Relaxed structures: GeTe

In GeTe, every Te atom was replaced by S or Se. Each began in the structure of GeTe, and the atoms and the lattice relaxed within its symmetry.

GeSe (R3m), relaxed in PBE (VASP):
{"group": "R3m", "cell": {"a": 3.975, "c": 10.373}, "sites": [["Ge", "3a", 0, 0, 0.9933], ["Se", "3a", 0, 0, 0.5277]]}
